Relaxed structures: MgTe

Hydrostatic pressure was applied to MgTe. The atoms and the lattice relaxed at each pressure.

MgTe (Fm-3m), relaxed in GAM (VASP):
{"group": "Fm-3m", "cell": {"a": 6.054}, "sites": [["Mg", "4a", 0, 0, 0], ["Te", "4b", 0, 0, 0.5]]}

MgTe (Fm-3m), at 0.5 GPa, relaxed in r2SCAN (VASP):
{"group": "Fm-3m", "cell": {"a": 5.925}, "sites": [["Mg", "4a", 0, 0, 0], ["Te", "4b", 0, 0, 0.5]]}

MgTe (Fm-3m), at 0.5 GPa, relaxed in PBEsol (Quantum ESPRESSO):
{"group": "Fm-3m", "cell": {"a": 5.887}, "sites": [["Mg", "4a", 0, 0, 0], ["Te", "4b", 0, 0, 0.5]]}

MgTe (Fm-3m), at 0.5 GPa, relaxed in GAM (VASP):
{"group": "Fm-3m", "cell": {"a": 6.029}, "sites": [["Mg", "4a", 0, 0, 0], ["Te", "4b", 0, 0, 0.5]]}

MgTe (Fm-3m), at 0.5 GPa, relaxed in SCAN (GPAW):
{"group": "Fm-3m", "cell": {"a": 5.923}, "sites": [["Mg", "4a", 0, 0, 0], ["Te", "4b", 0, 0, 0.5]]}

MgTe (Fm-3m), at 1 GPa, relaxed in r2SCAN (VASP):
{"group": "Fm-3m", "cell": {"a": 5.907}, "sites": [["Mg", "4a", 0, 0, 0], ["Te", "4b", 0, 0, 0.5]]}

MgTe (Fm-3m), at 1 GPa, relaxed in PBEsol (Quantum ESPRESSO):
{"group": "Fm-3m", "cell": {"a": 5.869}, "sites": [["Mg", "4a", 0, 0, 0], ["Te", "4b", 0, 0, 0.5]]}

MgTe (Fm-3m), at 1 GPa, relaxed in GAM (VASP):
{"group": "Fm-3m", "cell": {"a": 6.006}, "sites": [["Mg", "4a", 0, 0, 0], ["Te", "4b", 0, 0, 0.5]]}

MgTe (Fm-3m), at 1 GPa, relaxed in SCAN (GPAW):
{"group": "Fm-3m", "cell": {"a": 5.905}, "sites": [["Mg", "4a", 0, 0, 0], ["Te", "4b", 0, 0, 0.5]]}

MgTe (Fm-3m), at 2 GPa, relaxed in r2SCAN (VASP):
{"group": "Fm-3m", "cell": {"a": 5.872}, "sites": [["Mg", "4a", 0, 0, 0], ["Te", "4b", 0, 0, 0.5]]}

MgTe (Fm-3m), at 2 GPa, relaxed in PBEsol (Quantum ESPRESSO):
{"group": "Fm-3m", "cell": {"a": 5.834}, "sites": [["Mg", "4a", 0, 0, 0], ["Te", "4b", 0, 0, 0.5]]}

MgTe (Fm-3m), at 2 GPa, relaxed in GAM (VASP):
{"group": "Fm-3m", "cell": {"a": 5.962}, "sites": [["Mg", "4a", 0, 0, 0], ["Te", "4b", 0, 0, 0.5]]}

MgTe (Fm-3m), at 2 GPa, relaxed in SCAN (GPAW):
{"group": "Fm-3m", "cell": {"a": 5.87}, "sites": [["Mg", "4a", 0, 0, 0], ["Te", "4b", 0, 0, 0.5]]}
